Relaxed structures: In2O3

Films of In2O3 were cut with (0001) or (10-11) faces. Each has the bulk's composition, and bare surfaces. The in-plane lattice was held at the bulk's, and all atoms relaxed.

The (10-11) surface of In2O3 (R-3c), 9.2 Å film, relaxed in PBE (GPAW):
20
Lattice="5.868 0 0 -2.6395 4.9001 0 0 0 21.7355" pbc="T T F"
O 0.441 2.134 6.401
In 1.828 0.927 7.194
O 3.817 0.388 7.373
In -1.099 2.263 7.752
O -1.756 4.199 8.18
O 2.263 2.149 8.952
In 2.057 4.236 9.131
O -0.531 1.422 9.646
In 1.5 0.815 10.4
O 0.428 4.308 10.618
O 3.39 4.071 11.117
In -0.912 2.663 11.335
O 1.12 2.056 12.09
In 1.761 4.142 12.604
O 4.194 1.329 12.783
O -0.294 4.18 13.556
In 1.688 1.215 13.984
O 2.64 3.09 14.363
In -1.239 2.551 14.541
O 0.148 1.345 15.334
